Relaxed structures: NaLaZr2O6

In NaLaZr2O6 at 12 GPa, every Zr atom was replaced by Ti, Sn or Hf. Each began in the structure of NaLaZr2O6, and the atoms and the lattice relaxed at 12 GPa within its symmetry.

NaLaTi2O6 (P4/mmm), at 12 GPa, relaxed in PBE (VASP):
{"group": "P4/mmm", "cell": {"a": 3.813, "c": 7.728}, "sites": [["La", "1a", 0, 0, 0], ["Na", "1b", 0, 0, 0.5], ["O", "1c", 0.5, 0.5, 0], ["O", "1d", 0.5, 0.5, 0.5], ["O", "4i", 0, 0.5, 0.2344], ["Ti", "2h", 0.5, 0.5, 0.2602]]}

NaLaSn2O6 (P4/mmm), at 12 GPa, relaxed in PBE (VASP):
{"group": "P4/mmm", "cell": {"a": 3.969, "c": 8.078}, "sites": [["La", "1a", 0, 0, 0], ["Na", "1b", 0, 0, 0.5], ["O", "1c", 0.5, 0.5, 0], ["O", "1d", 0.5, 0.5, 0.5], ["O", "4i", 0, 0.5, 0.2206], ["Sn", "2h", 0.5, 0.5, 0.2566]]}

NaLaHf2O6 (P4/mmm), at 12 GPa, relaxed in PBE (VASP) (doubtful):
{"group": "P4/mmm", "cell": {"a": 3.992, "c": 8.145}, "sites": [["Hf", "2h", 0.5, 0.5, 0.2555], ["La", "1a", 0, 0, 0], ["Na", "1b", 0, 0, 0.5], ["O", "1c", 0.5, 0.5, 0], ["O", "1d", 0.5, 0.5, 0.5], ["O", "4i", 0, 0.5, 0.2201]]}
